Relaxed structures: ZrO2

In ZrO2, every Zr atom was replaced by Si, Ge, Sn or Hf. Each began in the structure of ZrO2, and the atoms and the lattice relaxed within its symmetry.

ZrO2 (I41/amd), relaxed in optB88-vdW (CP2K):
{"group": "I4_1/amd", "origin": 2, "cell": {"a": 4.036, "c": 10.79}, "sites": [["O", "8e", 0, 0.25, 0.1738], ["Zr", "4b", 0, 0.25, 0.375]]}

SiO2 (I41/amd), relaxed in optB88-vdW (CP2K):
{"group": "I4_1/amd", "origin": 2, "cell": {"a": 3.521, "c": 8.503}, "sites": [["O", "8e", 0, 0.25, 0.1669], ["Si", "4b", 0, 0.25, 0.375]]}

GeO2 (I41/amd), relaxed in optB88-vdW (CP2K):
{"group": "I4_1/amd", "origin": 2, "cell": {"a": 3.78, "c": 9.207}, "sites": [["Ge", "4b", 0, 0.25, 0.375], ["O", "8e", 0, 0.25, 0.1693]]}

SnO2 (I41/amd), relaxed in optB88-vdW (CP2K):
{"group": "I4_1/amd", "origin": 2, "cell": {"a": 4.06, "c": 10.53}, "sites": [["O", "8e", 0, 0.25, 0.1742], ["Sn", "4b", 0, 0.25, 0.375]]}

HfO2 (I41/amd), relaxed in optB88-vdW (CP2K):
{"group": "I4_1/amd", "origin": 2, "cell": {"a": 3.984, "c": 10.509}, "sites": [["Hf", "4b", 0, 0.25, 0.375], ["O", "8e", 0, 0.25, 0.1727]]}

SnO2 (I41/amd), held on the lattice of ZrO2, relaxed in PBEsol (VASP):
{"group": "I4_1/amd", "origin": 2, "cell": {"a": 4.001, "c": 10.661}, "sites": [["O", "8e", 0, 0.25, 0.074], ["Sn", "4a", 0, 0.25, 0.875]]}

SnO2 (I41/amd), held on the lattice of ZrO2, relaxed in optB88-vdW (CP2K):
{"group": "I4_1/amd", "origin": 2, "cell": {"a": 4.036, "c": 10.79}, "sites": [["O", "8e", 0, 0.25, 0.0735], ["Sn", "4a", 0, 0.25, 0.875]]}
